Hexagonal RuVN2 from first principles

RuVN2 was modelled from TaVN2 (P-6m2; itself made from TaN by substitution) by replacing Ta by Ru.

How was it computed?
Structure relaxed by PBEsol in a DFT program. Relaxed separately: the machine-learned potential MACE-MPA-0.

Computing times, on virtual CPUs of a shared Intel Xeon (Granite Rapids) server
Method | k-points | One run
PBEsol | 14×14×6 | 24 s on 1 CPU
r2SCAN | 14×14×6 | 61 s on 1 CPU
MACE-MPA-0 | n/a | under 1 s on 1 CPU
One run is the wall time to compute the 4-atom cell from scratch, at fixed geometry with those k-points, plus any analysis of its bands, orbitals and charges, which differs between methods.

A machine-learned potential finds that this structure, once disturbed, distorts and gains at least 111 meV per atom. The plasma energy is the unscreened one, from the bands' slopes on the Fermi surface, which was sampled on a fine grid of its own, and not on the k-mesh. It is not the plasmon's energy, which is shifted by transitions between bands. Among metals that have been measured, Drude fits to optical data mostly come within 10% of such values for simple and noble metals. They are up to about 40% lower for transition metals and their compounds, and lower still for strongly correlated ones. The mean over directions is a root mean square. The product ρλ of resistivity and mean free path follows from the Fermi surface alone, which was sampled on a fine grid of its own, and not on the k-mesh. It assumes one mean free path λ for all electrons, and gives neither ρ nor λ by itself. The smaller it is, the less resistivity a thin film's or wire's surfaces add. As a guide to real films it is rough: among metals that have been measured, fits to resistivity against thickness match it for some, and are larger for most, at times tenfold. The mean over directions is a harmonic one.

Where are the atoms?
The crystal is hexagonal (P-6m2). Its primitive cell in POSCAR format:
RuVN2
1.0
2.767 0 0
-1.3835 2.3963 0
0 0 5.4347
N V Ru
2 1 1
Direct
0.6667 0.3333 0.7779
0.6667 0.3333 0.2221
0 0 0
0 0 0.5

What does the calculation predict?
Formation energy (eV/atom): PBEsol gives −0.293, MACE-MPA-0 gives −0.235
Volume per atom (Å³): PBEsol gives 9.01, MACE-MPA-0 gives 9.20
Drude plasma energy (mean over directions), in eV: PBEsol gives 5.11
Resistivity times mean free path, ρλ (mean over directions), in 10⁻¹⁶ Ω m²: PBEsol gives 7.17

It has no band gap in PBEsol, and the states at the Fermi level are mainly Ru d, V d and N p.

What is known of its stability?
At 0 K, PBEsol finds it unstable, with imaginary vibration at the zone centre (down to 166i cm⁻¹).